Relaxed structures: Ca2Cu3

Films of Ca2Cu3 were cut with (10-10) or (11-20) faces. Each has the bulk's composition, and bare surfaces. The in-plane lattice was held at the bulk's, and all atoms relaxed.

Ca2Cu3 (P-3m1), relaxed in PBEsol (our DFT code):
{"group": "P-3m1", "cell": {"a": 4.092, "c": 7.942}, "sites": [["Ca", "2d", "1/3", "2/3", 0.2917], ["Cu", "1a", 0, 0, 0], ["Cu", "2d", "1/3", "2/3", 0.9406]]}

Ca2Cu3 (P-3m1), relaxed in r2SCAN+rVV10 (our DFT code):
{"group": "P-3m1", "cell": {"a": 4.096, "c": 8.038}, "sites": [["Ca", "2d", "1/3", "2/3", 0.2921], ["Cu", "1a", 0, 0, 0], ["Cu", "2d", "1/3", "2/3", 0.9421]]}

Ca2Cu3 (P-3m1), relaxed in vdW-DF-cx (SIESTA):
{"group": "P-3m1", "cell": {"a": 4.086, "c": 7.948}, "sites": [["Ca", "2d", "1/3", "2/3", 0.2978], ["Cu", "1a", 0, 0, 0], ["Cu", "2d", "1/3", "2/3", 0.9378]]}

The (10-10) surface of Ca2Cu3 (P-3m1), 10.6 Å film, relaxed in r2SCAN (our DFT code):
15
Lattice="4.1124 0 0 0 8.0878 0 0 0 22.4509" pbc="T T F"
Cu 0 7.619 6.58
Ca 0 2.351 6.719
Cu 2.056 0.205 7.599
Cu 0 0.497 8.855
Ca 0 5.77 8.862
Cu 2.056 7.65 9.999
Ca 2.056 2.371 10.09
Cu 0 0 11.225
Ca 2.056 5.717 12.36
Cu 2.056 0.438 12.452
Ca 0 2.318 13.589
Cu 0 7.59 13.596
Cu 2.056 7.883 14.852
Ca 0 5.736 15.732
Cu 0 0.469 15.871

The (10-10) surface of Ca2Cu3 (P-3m1), 10.6 Å film, relaxed in PBEsol (our DFT code):
15
Lattice="4.092 0 0 0 7.9427 0 0 0 22.4509" pbc="T T F"
Cu 0 7.431 6.608
Ca 0 2.3 6.732
Cu 2.046 0.192 7.611
Cu 0 0.5 8.866
Ca 0 5.651 8.898
Cu 2.046 7.495 10.006
Ca 2.046 2.331 10.087
Cu 0 0 11.225
Cu 2.046 0.447 12.445
Ca 2.046 5.612 12.364
Ca 0 2.292 13.553
Cu 0 7.443 13.585
Cu 2.046 7.75 14.84
Ca 0 5.643 15.719
Cu 0 0.512 15.843

The (10-10) surface of Ca2Cu3 (P-3m1), 10.6 Å film, relaxed in r2SCAN+rVV10 (our DFT code):
15
Lattice="4.0956 0 0 0 8.0369 0 0 0 22.4509" pbc="T T F"
Cu 0 7.552 6.591
Ca 0 2.337 6.718
Cu 2.048 0.194 7.609
Cu 0 0.495 8.86
Ca 0 5.722 8.871
Cu 2.048 7.597 10.003
Ca 2.048 2.362 10.093
Cu 0 0 11.225
Cu 2.048 0.44 12.448
Ca 2.048 5.675 12.358
Ca 0 2.315 13.58
Cu 0 7.541 13.591
Cu 2.048 7.843 14.842
Ca 0 5.7 15.733
Cu 0 0.485 15.859

The (10-10) surface of Ca2Cu3 (P-3m1), 10.6 Å film, relaxed in vdW-DF-cx (SIESTA):
15
Lattice="4.0864 0 0 0 7.9458 0 0 0 22.4509" pbc="T T F"
Cu 0 7.385 6.596
Ca 0 2.323 6.748
Cu 2.043 0.187 7.606
Cu 0 0.489 8.862
Ca 0 5.597 8.928
Cu 2.043 7.474 10.006
Ca 2.043 2.364 10.088
Cu 0 0 11.225
Cu 2.043 0.472 12.445
Ca 2.043 5.582 12.363
Ca 0 2.349 13.522
Cu 0 7.457 13.589
Cu 2.043 7.759 14.845
Ca 0 5.623 15.702
Cu 0 0.561 15.855

The (11-20) surface of Ca2Cu3 (P-3m1), 8.2 Å film, relaxed in r2SCAN (our DFT code):
20
Lattice="8.0878 0 0 0 7.1229 0 0 0 19.1385" pbc="T T F"
Cu 0.478 1.17 6.511
Cu 0 3.561 6.531
Cu 7.61 5.953 6.511
Ca 5.774 1.235 6.569
Ca 2.314 5.887 6.569
Cu 0 0 8.54
Ca 2.357 2.337 8.54
Cu 7.597 2.382 8.547
Cu 0.491 4.741 8.547
Ca 5.731 4.786 8.54
Cu 0.491 1.179 10.592
Ca 5.731 1.224 10.598
Cu 0 3.561 10.598
Ca 2.357 5.899 10.598
Cu 7.597 5.944 10.592
Cu 0 0 12.607
Ca 2.314 2.326 12.569
Cu 7.61 2.391 12.628
Cu 0.478 4.731 12.628
Ca 5.774 4.797 12.569

The (11-20) surface of Ca2Cu3 (P-3m1), 8.2 Å film, relaxed in PBEsol (our DFT code):
20
Lattice="7.9427 0 0 0 7.0876 0 0 0 19.1385" pbc="T T F"
Cu 0.488 1.163 6.512
Cu 0 3.544 6.529
Cu 7.455 5.924 6.512
Ca 5.664 1.236 6.589
Ca 2.279 5.852 6.589
Cu 0 0 8.54
Ca 2.319 2.328 8.549
Cu 7.449 2.372 8.549
Cu 0.494 4.715 8.549
Ca 5.624 4.759 8.549
Cu 0.494 1.172 10.589
Ca 5.624 1.216 10.589
Cu 0 3.544 10.599
Ca 2.319 5.872 10.589
Cu 7.449 5.916 10.589
Ca 2.279 2.308 12.549
Ca 5.664 4.78 12.549
Cu 0 0 12.609
Cu 7.455 2.38 12.626
Cu 0.488 4.707 12.626

The (11-20) surface of Ca2Cu3 (P-3m1), 8.2 Å film, relaxed in r2SCAN+rVV10 (our DFT code):
20
Lattice="8.0369 0 0 0 7.0938 0 0 0 19.1385" pbc="T T F"
Cu 0.483 1.164 6.519
Cu 0 3.547 6.537
Cu 7.554 5.93 6.519
Ca 5.731 1.246 6.559
Ca 2.306 5.848 6.559
Cu 0 0 8.542
Ca 2.349 2.322 8.546
Cu 7.546 2.374 8.549
Cu 0.491 4.72 8.549
Ca 5.688 4.772 8.546
Cu 0.491 1.173 10.589
Ca 5.688 1.225 10.592
Cu 0 3.547 10.596
Ca 2.349 5.869 10.592
Cu 7.546 5.92 10.589
Cu 0 0 12.601
Ca 2.306 2.301 12.579
Cu 7.554 2.383 12.62
Cu 0.483 4.711 12.62
Ca 5.731 4.793 12.579

The (11-20) surface of Ca2Cu3 (P-3m1), 8.2 Å film, relaxed in vdW-DF-cx (SIESTA):
20
Lattice="7.9458 0 0 0 7.0778 0 0 0 19.1385" pbc="T T F"
Cu 0.513 1.161 6.48
Cu 0 3.539 6.521
Cu 7.432 5.917 6.48
Ca 5.626 1.241 6.632
Ca 2.319 5.837 6.632
Cu 0 0 8.526
Ca 2.363 2.311 8.566
Cu 7.448 2.377 8.555
Cu 0.498 4.701 8.555
Ca 5.583 4.767 8.566
Cu 0.498 1.162 10.584
Ca 5.583 1.228 10.573
Cu 0 3.539 10.613
Ca 2.363 5.85 10.573
Cu 7.448 5.916 10.584
Ca 2.319 2.298 12.507
Ca 5.626 4.78 12.507
Cu 0 0 12.618
Cu 7.432 2.378 12.658
Cu 0.513 4.7 12.658
